Relaxed structures: Mo3Pt2N

In Mo3Pt2N, one Mo atom in 12 was replaced by Cr, In or W. All runs used one cell of 24 atoms, in which the atoms and the lattice relaxed.

Mo3Pt2N (P4132), relaxed in r2SCAN (our DFT code):
{"group": "P4_132", "cell": {"a": 6.853}, "sites": [["Mo", "12d", 0.0504, 0.875, 0.6996], ["N", "4a", 0.125, 0.625, 0.875], ["Pt", "8c", 0.0563, 0.0563, 0.0563]]}

Mo3Pt2N (P4132), relaxed in PBEsol (our DFT code):
{"group": "P4_132", "cell": {"a": 6.815}, "sites": [["Mo", "12d", 0.05, 0.875, 0.7], ["N", "4a", 0.125, 0.625, 0.875], ["Pt", "8c", 0.0565, 0.0565, 0.0565]]}

Mo3Pt2N (P4132), relaxed in SG4 (VASP):
{"group": "P4_132", "cell": {"a": 6.811}, "sites": [["Mo", "12d", 0.05, 0.875, 0.7], ["N", "4a", 0.125, 0.625, 0.875], ["Pt", "8c", 0.0567, 0.0567, 0.0567]]}

Mo3Pt2N (P4132), relaxed in r2SCAN+SOC (our DFT code):
{"group": "P4_132", "cell": {"a": 6.85}, "sites": [["Mo", "12d", 0.0504, 0.875, 0.6996], ["N", "4a", 0.125, 0.625, 0.875], ["Pt", "8c", 0.0564, 0.0564, 0.0564]]}

Cr substituting for Mo in Mo3Pt2N (P4132), 1 in 12, relaxed in r2SCAN (our DFT code):
24
Lattice="6.822 -0.011 0.011 -0.011 6.8333 0.0033 0.011 0.0033 6.8333" pbc="T T T"
Pt 0.394 0.394 0.395
Mo 5.96 4.775 0.362
Mo 1.338 3.07 0.875
N 4.256 5.982 0.874
Pt 5.5 2.084 1.326
Mo 3.046 0.847 1.38
Mo 3.742 4.257 2.069
Pt 1.306 5.518 2.108
N 2.501 2.521 2.585
Mo 5.476 6.492 2.572
Pt 6.442 3.766 3.044
Cr 0.855 1.379 3.089
Mo 4.266 2.039 3.76
Pt 3.022 6.438 3.809
N 6.032 0.864 4.242
Mo 2.045 3.743 4.269
Pt 4.742 4.741 4.748
Mo 0.362 5.998 4.783
Pt 2.091 1.323 5.487
Mo 6.488 2.548 5.464
Mo 4.791 0.348 5.978
N 0.855 4.28 5.99
Pt 3.791 3.027 6.462
Mo 2.562 5.474 6.499

Cr substituting for Mo in Mo3Pt2N (P4132), 1 in 12, relaxed in PBEsol (our DFT code):
24
Lattice="6.7833 -0.0107 0.0107 -0.0106 6.7963 0.0054 0.0106 0.0054 6.7963" pbc="T T T"
Pt 0.394 0.391 0.39
Mo 5.926 4.752 0.357
Mo 1.337 3.056 0.873
N 4.232 5.949 0.869
Pt 5.473 2.072 1.32
Mo 3.034 0.844 1.371
Mo 3.718 4.235 2.058
Pt 1.297 5.486 2.097
N 2.487 2.504 2.576
Mo 5.44 6.456 2.56
Pt 6.402 3.748 3.028
Cr 0.851 1.38 3.08
Mo 4.242 2.027 3.738
Pt 3.001 6.405 3.789
N 5.998 0.865 4.215
Mo 2.026 3.724 4.248
Pt 4.711 4.716 4.723
Mo 0.353 5.969 4.761
Mo 6.458 2.537 5.435
Pt 2.082 1.317 5.459
Mo 4.767 0.347 5.946
N 0.851 4.259 5.96
Pt 3.774 3.012 6.427
Mo 2.548 5.443 6.469

Cr substituting for Mo in Mo3Pt2N (P4132), 1 in 12, relaxed in SG4 (VASP):
24
Lattice="6.7815 -0.0097 0.0097 -0.0097 6.7922 0.0046 0.0097 0.0046 6.7922" pbc="T T T"
Pt 0.394 0.392 0.391
Mo 5.925 4.75 0.355
Mo 1.338 3.054 0.871
N 4.231 5.947 0.868
Pt 5.472 2.073 1.317
Mo 3.032 0.844 1.37
Mo 3.718 4.233 2.055
Pt 1.296 5.484 2.096
N 2.49 2.505 2.573
Mo 5.44 6.454 2.558
Pt 6.4 3.749 3.024
Cr 0.85 1.378 3.077
Mo 4.241 2.027 3.736
Pt 3 6.401 3.787
N 5.992 0.864 4.214
Mo 2.026 3.721 4.244
Pt 4.709 4.712 4.717
Mo 0.353 5.964 4.758
Mo 6.456 2.535 5.43
Pt 2.081 1.315 5.458
Mo 4.763 0.345 5.942
N 0.85 4.255 5.954
Pt 3.773 3.008 6.421
Mo 2.547 5.438 6.464

Cr substituting for Mo in Mo3Pt2N (P4132), 1 in 12, relaxed in r2SCAN+SOC (our DFT code):
24
Lattice="6.8201 -0.0109 0.0109 -0.0109 6.8306 0.0022 0.0109 0.0022 6.8306" pbc="T T T"
Pt 0.396 0.395 0.395
Mo 5.958 4.775 0.36
Mo 1.339 3.069 0.875
N 4.254 5.981 0.873
Pt 5.499 2.084 1.324
Mo 3.045 0.847 1.38
Mo 3.74 4.255 2.067
Pt 1.304 5.516 2.107
N 2.501 2.518 2.584
Mo 5.474 6.49 2.57
Pt 6.439 3.766 3.041
Cr 0.855 1.377 3.087
Mo 4.265 2.038 3.758
Pt 3.02 6.434 3.807
N 6.03 0.864 4.239
Mo 2.043 3.74 4.266
Pt 4.738 4.737 4.745
Mo 0.361 5.996 4.781
Pt 2.091 1.321 5.486
Mo 6.487 2.545 5.461
Mo 4.791 0.346 5.976
N 0.855 4.277 5.987
Pt 3.792 3.025 6.457
Mo 2.562 5.47 6.498

In substituting for Mo in Mo3Pt2N (P4132), 1 in 12, relaxed in r2SCAN (our DFT code):
24
Lattice="6.9816 0.088 -0.088 0.0877 6.8552 -0.0623 -0.0877 -0.0623 6.8552" pbc="T T T"
Mo 6.176 4.868 0.231
Pt 0.429 0.415 0.348
N 4.429 6.032 0.734
Mo 1.462 3.143 0.772
Pt 5.6 2.135 1.231
Mo 3.205 0.933 1.264
Mo 3.95 4.36 1.934
Pt 1.36 5.496 2.06
N 2.782 2.751 2.476
Mo 5.566 6.5 2.49
Pt 6.629 3.856 2.917
In 0.851 1.303 3.01
Mo 4.342 2.083 3.702
Pt 3.171 6.467 3.692
Mo 2.115 3.812 4.22
N 5.901 0.857 4.37
Pt 4.868 4.721 4.647
Mo 0.327 5.92 4.788
Mo 6.568 2.6 5.431
Pt 2.054 1.298 5.476
N 0.851 4.211 5.918
Mo 4.733 0.315 5.98
Pt 3.815 3.028 6.341
Mo 2.595 5.467 6.425

In substituting for Mo in Mo3Pt2N (P4132), 1 in 12, relaxed in PBEsol (our DFT code):
24
Lattice="6.9432 0.0838 -0.0838 0.0837 6.8155 -0.0582 -0.0837 -0.0582 6.8155" pbc="T T T"
Mo 6.142 4.838 0.233
Pt 0.418 0.409 0.347
N 4.402 5.995 0.735
Mo 1.46 3.125 0.776
Pt 5.568 2.129 1.224
Mo 3.185 0.92 1.271
Mo 3.918 4.332 1.931
Pt 1.359 5.465 2.049
N 2.762 2.725 2.463
Mo 5.536 6.473 2.475
Pt 6.587 3.844 2.901
In 0.847 1.299 2.996
Mo 4.319 2.066 3.68
Pt 3.153 6.426 3.685
Mo 2.101 3.784 4.196
N 5.875 0.85 4.338
Pt 4.84 4.694 4.626
Mo 0.317 5.894 4.764
Mo 6.536 2.582 5.398
Pt 2.05 1.287 5.457
Mo 4.719 0.317 5.946
N 0.847 4.192 5.889
Pt 3.797 3.012 6.308
Mo 2.579 5.435 6.394

In substituting for Mo in Mo3Pt2N (P4132), 1 in 12, relaxed in SG4 (VASP):
24
Lattice="6.9347 0.0804 -0.0804 0.0802 6.8129 -0.0565 -0.0802 -0.0565 6.8129" pbc="T T T"
Mo 6.131 4.833 0.237
Pt 0.418 0.409 0.349
N 4.394 5.991 0.739
Mo 1.456 3.122 0.778
Pt 5.563 2.129 1.225
Mo 3.179 0.916 1.274
Mo 3.91 4.328 1.934
Pt 1.356 5.464 2.05
N 2.756 2.719 2.464
Mo 5.529 6.47 2.477
Pt 6.576 3.842 2.903
In 0.847 1.301 2.998
Mo 4.314 2.063 3.68
Pt 3.146 6.421 3.69
Mo 2.098 3.78 4.195
N 5.873 0.848 4.336
Pt 4.832 4.692 4.627
Mo 0.318 5.893 4.763
Mo 6.53 2.579 5.397
Pt 2.053 1.286 5.459
Mo 4.718 0.317 5.945
N 0.847 4.192 5.889
Pt 3.796 3.011 6.309
Mo 2.578 5.433 6.394

In substituting for Mo in Mo3Pt2N (P4132), 1 in 12, relaxed in r2SCAN+SOC (our DFT code):
24
Lattice="6.9791 0.0868 -0.0868 0.0866 6.8524 -0.0622 -0.0866 -0.0622 6.8524" pbc="T T T"
Mo 6.175 4.866 0.231
Pt 0.429 0.415 0.35
N 4.427 6.027 0.733
Mo 1.462 3.142 0.773
Pt 5.6 2.135 1.23
Mo 3.206 0.932 1.264
Mo 3.945 4.357 1.935
Pt 1.359 5.495 2.059
N 2.778 2.747 2.476
Mo 5.561 6.496 2.49
Pt 6.624 3.857 2.915
In 0.851 1.303 3.01
Mo 4.34 2.08 3.7
Pt 3.167 6.463 3.693
Mo 2.111 3.811 4.217
N 5.902 0.856 4.367
Pt 4.863 4.718 4.644
Mo 0.326 5.918 4.787
Mo 6.57 2.597 5.432
Pt 2.057 1.295 5.477
N 0.851 4.21 5.917
Mo 4.736 0.315 5.977
Pt 3.818 3.024 6.339
Mo 2.592 5.463 6.424

In substituting for Mo in Mo3Pt2N (P4132), 1 in 12, relaxed in HSE06 (our DFT code):
24
Lattice="6.9456 0.0912 -0.0912 0.0909 6.8169 -0.0656 -0.0909 -0.0656 6.8169" pbc="T T T"
Mo 6.147 4.845 0.23
Pt 0.427 0.409 0.343
N 4.409 5.995 0.719
Mo 1.45 3.123 0.758
Mo 3.194 0.933 1.247
Pt 5.573 2.122 1.222
Mo 3.937 4.339 1.912
Pt 1.355 5.462 2.041
N 2.772 2.752 2.455
Mo 5.534 6.457 2.474
Pt 6.6 3.839 2.897
In 0.845 1.295 2.993
Mo 4.318 2.077 3.683
Pt 3.155 6.432 3.663
Mo 2.106 3.791 4.194
N 5.864 0.849 4.358
Pt 4.844 4.697 4.616
Mo 0.332 5.877 4.756
Pt 2.037 1.291 5.446
Mo 6.531 2.588 5.397
Mo 4.7 0.306 5.945
N 0.845 4.182 5.88
Pt 3.792 3.009 6.304
Mo 2.581 5.44 6.386

W substituting for Mo in Mo3Pt2N (P4132), 1 in 12, relaxed in r2SCAN (our DFT code):
24
Lattice="6.8552 -0.0032 0.0032 -0.0032 6.8534 0.0012 0.0032 0.0012 6.8534" pbc="T T T"
Pt 0.39 0.389 0.389
Mo 5.995 4.793 0.352
Mo 1.369 3.082 0.853
N 4.282 5.994 0.859
Pt 5.527 2.093 1.332
Mo 3.087 0.856 1.363
Mo 3.765 4.279 2.065
Pt 1.322 5.528 2.104
N 2.559 2.562 2.577
Mo 5.481 6.499 2.575
Pt 6.47 3.803 3.046
W 0.858 1.366 3.079
Mo 4.285 2.06 3.777
Pt 3.041 6.468 3.812
N 6.011 0.86 4.279
Mo 2.056 3.778 4.287
Pt 4.755 4.753 4.756
Mo 0.343 5.992 4.797
Pt 2.101 1.329 5.52
Mo 6.514 2.57 5.495
Mo 4.805 0.348 5.996
N 0.858 4.287 6.001
Pt 3.815 3.039 6.47
Mo 2.572 5.488 6.512

W substituting for Mo in Mo3Pt2N (P4132), 1 in 12, relaxed in PBEsol (our DFT code):
24
Lattice="6.8187 -0.0021 0.0021 -0.0021 6.8158 0.0005 0.0021 0.0005 6.8158" pbc="T T T"
Mo 5.964 4.771 0.345
Pt 0.389 0.387 0.387
Mo 1.365 3.068 0.847
N 4.26 5.962 0.853
Pt 5.498 2.084 1.322
Mo 3.073 0.852 1.358
Mo 3.744 4.257 2.049
Pt 1.314 5.498 2.092
N 2.55 2.551 2.561
Mo 5.449 6.467 2.559
Pt 6.434 3.786 3.027
W 0.853 1.36 3.064
Mo 4.262 2.047 3.753
Pt 3.024 6.432 3.791
N 5.975 0.854 4.257
Mo 2.044 3.754 4.263
Pt 4.728 4.726 4.728
Mo 0.338 5.959 4.773
Pt 2.09 1.32 5.492
Mo 6.481 2.557 5.46
Mo 4.78 0.343 5.963
N 0.853 4.263 5.967
Pt 3.796 3.021 6.432
Mo 2.558 5.454 6.478

W substituting for Mo in Mo3Pt2N (P4132), 1 in 12, relaxed in SG4 (VASP):
24
Lattice="6.8159 -0.0018 0.0018 -0.0018 6.8123 0.0004 0.0018 0.0004 6.8123" pbc="T T T"
Mo 5.962 4.769 0.344
Pt 0.39 0.388 0.387
Mo 1.366 3.067 0.846
N 4.259 5.959 0.852
Pt 5.497 2.085 1.32
Mo 3.073 0.852 1.357
Mo 3.743 4.255 2.047
Pt 1.313 5.496 2.092
N 2.551 2.551 2.559
Mo 5.446 6.464 2.558
Pt 6.43 3.786 3.023
W 0.852 1.36 3.063
Mo 4.26 2.045 3.75
Pt 3.022 6.427 3.79
N 5.97 0.854 4.256
Mo 2.042 3.751 4.26
Pt 4.725 4.722 4.724
Mo 0.337 5.955 4.771
Pt 2.09 1.318 5.491
Mo 6.478 2.555 5.456
Mo 4.778 0.342 5.96
N 0.852 4.26 5.964
Pt 3.795 3.019 6.427
Mo 2.557 5.451 6.474

W substituting for Mo in Mo3Pt2N (P4132), 1 in 12, relaxed in r2SCAN+SOC (our DFT code):
24
Lattice="6.8528 -0.0033 0.0033 -0.0033 6.8505 0.001 0.0033 0.001 6.8505" pbc="T T T"
Pt 0.391 0.389 0.389
Mo 5.993 4.791 0.352
Mo 1.369 3.081 0.852
N 4.281 5.991 0.858
Pt 5.524 2.093 1.33
Mo 3.086 0.856 1.362
Mo 3.763 4.277 2.064
Pt 1.321 5.526 2.103
N 2.558 2.56 2.577
Mo 5.479 6.496 2.573
Pt 6.468 3.801 3.044
W 0.857 1.365 3.078
Mo 4.284 2.059 3.776
Pt 3.04 6.464 3.81
N 6.009 0.86 4.277
Mo 2.056 3.776 4.286
Pt 4.754 4.751 4.753
Mo 0.343 5.989 4.795
Pt 2.1 1.327 5.517
Mo 6.512 2.569 5.493
Mo 4.804 0.348 5.994
N 0.857 4.286 5.999
Pt 3.814 3.037 6.467
Mo 2.571 5.486 6.508

W substituting for Mo in Mo3Pt2N (P4132), 1 in 12, relaxed in HSE06 (our DFT code):
24
Lattice="6.8166 -0.0041 0.0041 -0.0041 6.813 0.001 0.0041 0.001 6.813" pbc="T T T"
Pt 0.385 0.387 0.388
Mo 5.963 4.763 0.351
Mo 1.356 3.068 0.843
N 4.257 5.957 0.853
Pt 5.495 2.079 1.318
Mo 3.073 0.856 1.357
Mo 3.745 4.255 2.051
Pt 1.318 5.497 2.092
N 2.54 2.552 2.564
Mo 5.445 6.462 2.565
Pt 6.435 3.777 3.029
W 0.853 1.353 3.057
Mo 4.261 2.045 3.753
Pt 3.024 6.423 3.788
N 5.983 0.856 4.26
Mo 2.048 3.755 4.264
Pt 4.731 4.727 4.73
Mo 0.346 5.952 4.773
Pt 2.087 1.321 5.485
Mo 6.475 2.556 5.463
Mo 4.777 0.343 5.963
N 0.853 4.258 5.962
Pt 3.792 3.022 6.435
Mo 2.556 5.456 6.472
